TiMoPtAl3 (Amm2)

This crystal was modelled from TiWPtAl3 (Amm2; itself made from TiAl2 by substitution) by replacing W by Mo.

The geometry is from r2SCAN (our DFT code, 500 eV cutoff) under symmetry constraints. Values from the hybrid HSE06 (our DFT code), PBEsol (our DFT code) and the machine-learned potential PET-OMat-S follow a separate relaxation.

Computing times, on virtual CPUs of a shared AMD EPYC server
Method | k-points | One run
r2SCAN (our DFT code) | 9×11×11 | 2.2 min on 1 CPU
PBEsol (our DFT code) | 9×11×11 | 58 s on 1 CPU
OFR2 (VASP) | 9×11×11 | not given
r2SCAN+SOC (our DFT code) | 9×11×11 | 2.8 min on 2 CPUs
HSEsol (our DFT code) | 7×9×9 | 63 s on 6 CPUs
HSE06 (our DFT code) | 7×9×9 | 2.2 min on 6 CPUs
PET-OMat-S | n/a | 1 s on 1 CPU
PBEsol+DMFT (w2dynamics) | 10×8×10 | not given
One run is the wall time to compute the 6-atom cell from scratch, at fixed geometry with those k-points, plus any analysis of its bands, orbitals and charges, which differs between methods. DMFT's k-points and times are for primitive cells, which can have fewer atoms, and one run covers its bands and all the iterations of its loop.

HSE06 tends to make a metal's bands too wide and its moments too large, so a GGA is often nearer to measurement. The density of states is a broadened average over interpolated bands, and can be 20% or more from the value at the Fermi level itself.

The crystal is orthorhombic (Amm2). Its primitive cell in fractional coordinates:
a, b, c = 4.19, 6.219, 6.219 Å; α, β, γ = 33.82°, 90°, 90°
Al 0 0.4975 0.4975
Al 0.5 0.9983 0.9983
Al 0.5 0.6782 0.6782
Ti 0 0.8314 0.8314
Mo 0 0.1554 0.1554
Pt 0.5 0.3391 0.3391

Property | r2SCAN | HSE06 | PBEsol | PET-OMat-S
Formation energy (eV/atom) | −0.626 | −0.664 | −0.579 | −0.583
Volume per atom (Å³) | 15.03 | 14.95 | 14.87 | 15.29
Bulk modulus (GPa) | n/a | 170 | 166 | 151
Density of states at E_F (states/eV per atom) | 0.28 | 0.20 | 0.31 | n/a
Shear modulus (GPa) | n/a | 85 | 82 | 76
Debye temperature from elasticity (K) | n/a | 446 | 438 | 424
Highest phonon at Γ (cm⁻¹) | 375 | 373 | 371 | 358

It has no band gap in r2SCAN, and the states at the Fermi level are mainly Ti d and Mo d. It has none in HSEsol or HSE06 either. The force field EAM has no result, as it relaxes the crystal to another structure. Dynamical mean-field theory (PBEsol+DMFT in w2dynamics; U = 3.2 eV and J = 0.53 eV on Mo d; U = 3.7 eV and J = 0.57 eV on Ti d) describes the paramagnet at 600 K. Such results depend on U and J. The paramagnet is a Fermi liquid. It has a mass enhancement of 1.1 and no large unscreened d moment.

At 0 K, r2SCAN finds no imaginary vibration at the zone centre.